Relaxed structures: Al2AsSb

Biaxial strain was applied to Al2AsSb in the (0001) plane. Positive strain is tensile. Indices refer to the conventional cell of the ordered crystal (P3m1). The atoms and the rest of the lattice relaxed, so that the only stress is the imposed one.

Al2AsSb (P3m1), relaxed in LDA+SOC (VASP):
{"group": "P3m1", "cell": {"a": 4.149, "c": 6.848}, "sites": [["Al", "1b", "1/3", "2/3", 0.0182], ["Al", "1c", "2/3", "1/3", 0.4847], ["As", "1b", "1/3", "2/3", 0.3771], ["Sb", "1c", "2/3", "1/3", 0.8719]]}

Al2AsSb (P3m1), relaxed in r2SCAN+rVV10 (VASP):
{"group": "P3m1", "cell": {"a": 4.169, "c": 6.889}, "sites": [["Al", "1b", "1/3", "2/3", 0.0184], ["Al", "1c", "2/3", "1/3", 0.4849], ["As", "1b", "1/3", "2/3", 0.3766], ["Sb", "1c", "2/3", "1/3", 0.872]]}

Al2AsSb (P3m1), relaxed in TM (VASP):
{"group": "P3m1", "cell": {"a": 4.155, "c": 6.869}, "sites": [["Al", "1b", "1/3", "2/3", 0.019], ["Al", "1c", "2/3", "1/3", 0.4844], ["As", "1b", "1/3", "2/3", 0.3773], ["Sb", "1c", "2/3", "1/3", 0.8714]]}

Al2AsSb (P3m1), -1% biaxial strain in the (0001) plane, relaxed in r2SCAN (VASP):
{"group": "P3m1", "cell": {"a": 4.138, "c": 6.932}, "sites": [["Al", "1b", "1/3", "2/3", 0.0195], ["Al", "1c", "2/3", "1/3", 0.4858], ["As", "1b", "1/3", "2/3", 0.3757], ["Sb", "1c", "2/3", "1/3", 0.871]]}

Al2AsSb (P3m1), -1% biaxial strain in the (0001) plane, relaxed in LDA+SOC (VASP):
{"group": "P3m1", "cell": {"a": 4.108, "c": 6.882}, "sites": [["Al", "1b", "1/3", "2/3", 0.0196], ["Al", "1c", "2/3", "1/3", 0.4857], ["As", "1b", "1/3", "2/3", 0.3762], ["Sb", "1c", "2/3", "1/3", 0.8705]]}

Al2AsSb (P3m1), -1% biaxial strain in the (0001) plane, relaxed in r2SCAN+rVV10 (VASP):
{"group": "P3m1", "cell": {"a": 4.127, "c": 6.92}, "sites": [["Al", "1b", "1/3", "2/3", 0.0197], ["Al", "1c", "2/3", "1/3", 0.4858], ["As", "1b", "1/3", "2/3", 0.3759], ["Sb", "1c", "2/3", "1/3", 0.8707]]}

Al2AsSb (P3m1), -1% biaxial strain in the (0001) plane, relaxed in TM (VASP):
{"group": "P3m1", "cell": {"a": 4.114, "c": 6.905}, "sites": [["Al", "1b", "1/3", "2/3", 0.0203], ["Al", "1c", "2/3", "1/3", 0.4854], ["As", "1b", "1/3", "2/3", 0.3763], ["Sb", "1c", "2/3", "1/3", 0.8699]]}

Al2AsSb (P3m1), -0.5% biaxial strain in the (0001) plane, relaxed in r2SCAN (VASP):
{"group": "P3m1", "cell": {"a": 4.159, "c": 6.917}, "sites": [["Al", "1b", "1/3", "2/3", 0.0189], ["Al", "1c", "2/3", "1/3", 0.4854], ["As", "1b", "1/3", "2/3", 0.3761], ["Sb", "1c", "2/3", "1/3", 0.8717]]}

Al2AsSb (P3m1), -0.5% biaxial strain in the (0001) plane, relaxed in PBEsol (Quantum ESPRESSO):
{"group": "P3m1", "cell": {"a": 4.15, "c": 6.895}, "sites": [["Al", "1b", "1/3", "2/3", 0.0182], ["Al", "1c", "2/3", "1/3", 0.4857], ["As", "1b", "1/3", "2/3", 0.3766], ["Sb", "1c", "2/3", "1/3", 0.8715]]}

Al2AsSb (P3m1), -0.5% biaxial strain in the (0001) plane, relaxed in LDA+SOC (VASP):
{"group": "P3m1", "cell": {"a": 4.129, "c": 6.865}, "sites": [["Al", "1b", "1/3", "2/3", 0.0189], ["Al", "1c", "2/3", "1/3", 0.4852], ["As", "1b", "1/3", "2/3", 0.3767], ["Sb", "1c", "2/3", "1/3", 0.8712]]}

Al2AsSb (P3m1), -0.5% biaxial strain in the (0001) plane, relaxed in r2SCAN+rVV10 (VASP):
{"group": "P3m1", "cell": {"a": 4.148, "c": 6.905}, "sites": [["Al", "1b", "1/3", "2/3", 0.0191], ["Al", "1c", "2/3", "1/3", 0.4853], ["As", "1b", "1/3", "2/3", 0.3763], ["Sb", "1c", "2/3", "1/3", 0.8713]]}

Al2AsSb (P3m1), -0.5% biaxial strain in the (0001) plane, relaxed in TM (VASP):
{"group": "P3m1", "cell": {"a": 4.135, "c": 6.886}, "sites": [["Al", "1b", "1/3", "2/3", 0.0196], ["Al", "1c", "2/3", "1/3", 0.4849], ["As", "1b", "1/3", "2/3", 0.3768], ["Sb", "1c", "2/3", "1/3", 0.8706]]}

Al2AsSb (P3m1), +0.5% biaxial strain in the (0001) plane, relaxed in r2SCAN (VASP):
{"group": "P3m1", "cell": {"a": 4.201, "c": 6.888}, "sites": [["Al", "1b", "1/3", "2/3", 0.0176], ["Al", "1c", "2/3", "1/3", 0.4846], ["As", "1b", "1/3", "2/3", 0.3768], ["Sb", "1c", "2/3", "1/3", 0.873]]}

Al2AsSb (P3m1), +0.5% biaxial strain in the (0001) plane, relaxed in PBEsol (Quantum ESPRESSO):
{"group": "P3m1", "cell": {"a": 4.192, "c": 6.862}, "sites": [["Al", "1b", "1/3", "2/3", 0.0169], ["Al", "1c", "2/3", "1/3", 0.4847], ["As", "1b", "1/3", "2/3", 0.3775], ["Sb", "1c", "2/3", "1/3", 0.8729]]}

Al2AsSb (P3m1), +0.5% biaxial strain in the (0001) plane, relaxed in LDA+SOC (VASP):
{"group": "P3m1", "cell": {"a": 4.17, "c": 6.831}, "sites": [["Al", "1b", "1/3", "2/3", 0.0176], ["Al", "1c", "2/3", "1/3", 0.4842], ["As", "1b", "1/3", "2/3", 0.3776], ["Sb", "1c", "2/3", "1/3", 0.8726]]}

Al2AsSb (P3m1), +0.5% biaxial strain in the (0001) plane, relaxed in r2SCAN+rVV10 (VASP):
{"group": "P3m1", "cell": {"a": 4.19, "c": 6.874}, "sites": [["Al", "1b", "1/3", "2/3", 0.0178], ["Al", "1c", "2/3", "1/3", 0.4845], ["As", "1b", "1/3", "2/3", 0.377], ["Sb", "1c", "2/3", "1/3", 0.8727]]}

Al2AsSb (P3m1), +0.5% biaxial strain in the (0001) plane, relaxed in TM (VASP):
{"group": "P3m1", "cell": {"a": 4.176, "c": 6.851}, "sites": [["Al", "1b", "1/3", "2/3", 0.0183], ["Al", "1c", "2/3", "1/3", 0.4839], ["As", "1b", "1/3", "2/3", 0.3777], ["Sb", "1c", "2/3", "1/3", 0.8721]]}

Al2AsSb (P3m1), +1% biaxial strain in the (0001) plane, relaxed in r2SCAN (VASP):
{"group": "P3m1", "cell": {"a": 4.222, "c": 6.874}, "sites": [["Al", "1b", "1/3", "2/3", 0.0171], ["Al", "1c", "2/3", "1/3", 0.4842], ["As", "1b", "1/3", "2/3", 0.3772], ["Sb", "1c", "2/3", "1/3", 0.8736]]}

Al2AsSb (P3m1), +1% biaxial strain in the (0001) plane, relaxed in LDA+SOC (VASP):
{"group": "P3m1", "cell": {"a": 4.191, "c": 6.815}, "sites": [["Al", "1b", "1/3", "2/3", 0.0169], ["Al", "1c", "2/3", "1/3", 0.4838], ["As", "1b", "1/3", "2/3", 0.378], ["Sb", "1c", "2/3", "1/3", 0.8733]]}

Al2AsSb (P3m1), +1% biaxial strain in the (0001) plane, relaxed in r2SCAN+rVV10 (VASP):
{"group": "P3m1", "cell": {"a": 4.211, "c": 6.86}, "sites": [["Al", "1b", "1/3", "2/3", 0.0172], ["Al", "1c", "2/3", "1/3", 0.4841], ["As", "1b", "1/3", "2/3", 0.3774], ["Sb", "1c", "2/3", "1/3", 0.8733]]}

Al2AsSb (P3m1), +1% biaxial strain in the (0001) plane, relaxed in TM (VASP):
{"group": "P3m1", "cell": {"a": 4.197, "c": 6.834}, "sites": [["Al", "1b", "1/3", "2/3", 0.0176], ["Al", "1c", "2/3", "1/3", 0.4834], ["As", "1b", "1/3", "2/3", 0.3782], ["Sb", "1c", "2/3", "1/3", 0.8728]]}

Al2AsSb (P3m1), +1% biaxial strain in the (0001) plane, other dimensions held, relaxed in r2SCAN (VASP):
{"group": "P3m1", "cell": {"a": 4.222, "c": 6.902}, "sites": [["Al", "1b", "1/3", "2/3", 0.0173], ["Al", "1c", "2/3", "1/3", 0.4845], ["As", "1b", "1/3", "2/3", 0.3768], ["Sb", "1c", "2/3", "1/3", 0.8734]]}

Al2AsSb (P3m1), +1% biaxial strain in the (0001) plane, other dimensions held, relaxed in PBEsol (Quantum ESPRESSO):
{"group": "P3m1", "cell": {"a": 4.213, "c": 6.878}, "sites": [["Al", "1b", "1/3", "2/3", 0.0166], ["Al", "1c", "2/3", "1/3", 0.4847], ["As", "1b", "1/3", "2/3", 0.3774], ["Sb", "1c", "2/3", "1/3", 0.8734]]}

Al2AsSb (P3m1), +1% biaxial strain in the (0001) plane, other dimensions held, relaxed in LDA+SOC (VASP):
{"group": "P3m1", "cell": {"a": 4.191, "c": 6.848}, "sites": [["Al", "1b", "1/3", "2/3", 0.0172], ["Al", "1c", "2/3", "1/3", 0.4842], ["As", "1b", "1/3", "2/3", 0.3775], ["Sb", "1c", "2/3", "1/3", 0.8731]]}

Al2AsSb (P3m1), +1% biaxial strain in the (0001) plane, other dimensions held, relaxed in r2SCAN+rVV10 (VASP):
{"group": "P3m1", "cell": {"a": 4.211, "c": 6.889}, "sites": [["Al", "1b", "1/3", "2/3", 0.0175], ["Al", "1c", "2/3", "1/3", 0.4845], ["As", "1b", "1/3", "2/3", 0.3769], ["Sb", "1c", "2/3", "1/3", 0.8731]]}

Al2AsSb (P3m1), +1% biaxial strain in the (0001) plane, other dimensions held, relaxed in TM (VASP):
{"group": "P3m1", "cell": {"a": 4.197, "c": 6.869}, "sites": [["Al", "1b", "1/3", "2/3", 0.0179], ["Al", "1c", "2/3", "1/3", 0.4839], ["As", "1b", "1/3", "2/3", 0.3776], ["Sb", "1c", "2/3", "1/3", 0.8726]]}
